Relaxed structures: Ti5CN4

Biaxial strain was applied to Ti5CN4 in the (001) plane. Positive strain is tensile. Indices refer to the conventional cell of the ordered crystal (C2/m). On the cubic axes of the simpler crystal in which C and N aren't told apart, (001) is of the type {311}. The atoms and the rest of the lattice relaxed, so that the only stress is the imposed one.

Ti5CN4 (C2/m), -1% biaxial strain in the (001) plane, relaxed in PBEsol (VASP):
{"group": "C2/m", "cell": {"a": 9.81, "b": 2.956, "c": 7.338, "beta": 119.27}, "sites": [["C", "2d", 0, 0.5, 0.5], ["N", "4i", 0.0997, 0, 0.9011], ["N", "4i", 0.1994, 0.5, 0.2967], ["Ti", "2b", 0, 0.5, 0], ["Ti", "4i", 0.1008, 0, 0.4027], ["Ti", "4i", 0.1964, 0.5, 0.7973]]}

Ti5CN4 (C2/m), -2% biaxial strain in the (001) plane, relaxed in PBEsol (VASP):
{"group": "C2/m", "cell": {"a": 9.711, "b": 2.926, "c": 7.362, "beta": 119.05}, "sites": [["C", "2d", 0, 0.5, 0.5], ["N", "4i", 0.0997, 0, 0.901], ["N", "4i", 0.1993, 0.5, 0.2965], ["Ti", "2b", 0, 0.5, 0], ["Ti", "4i", 0.101, 0, 0.4025], ["Ti", "4i", 0.1962, 0.5, 0.797]]}

Ti5CN4 (C2/m), -3% biaxial strain in the (001) plane, relaxed in PBEsol (VASP):
{"group": "C2/m", "cell": {"a": 9.612, "b": 2.896, "c": 7.39, "beta": 118.85}, "sites": [["C", "2d", 0, 0.5, 0.5], ["N", "4i", 0.0998, 0, 0.9009], ["N", "4i", 0.1992, 0.5, 0.2964], ["Ti", "2b", 0, 0.5, 0], ["Ti", "4i", 0.1013, 0, 0.4024], ["Ti", "4i", 0.1961, 0.5, 0.7966]]}

Ti5CN4 (C2/m), -3% biaxial strain in the (001) plane, other dimensions held, relaxed in PBEsol (VASP):
{"group": "C2/m", "cell": {"a": 9.612, "b": 2.896, "c": 7.265, "beta": 118.78}, "sites": [["C", "2d", 0, 0.5, 0.5], ["N", "4i", 0.0998, 0, 0.901], ["N", "4i", 0.1993, 0.5, 0.2967], ["Ti", "2b", 0, 0.5, 0], ["Ti", "4i", 0.1011, 0, 0.4022], ["Ti", "4i", 0.1964, 0.5, 0.7972]]}
